Relaxed structures: GeSi3O8

In GeSi3O8, every Ge atom was replaced by Ti, Zr or Sn. Each began in the structure of GeSi3O8, and the atoms and the lattice relaxed within its symmetry.

TiSi3O8 (C2/m), held on the lattice of GeSi3O8, relaxed in PBE (VASP):
{"group": "C2/m", "cell": {"a": 8.575, "b": 5.499, "c": 4.299, "beta": 90.49}, "sites": [["O", "4i", 0.155, 0.5, 0.6688], ["O", "4i", 0.155, 0, 0.7054], ["O", "8j", 0.1008, 0.2326, 0.2014], ["Si", "2a", 0, 0, 0], ["Si", "4f", 0.25, 0.25, 0.5], ["Ti", "2b", 0, 0.5, 0]]}
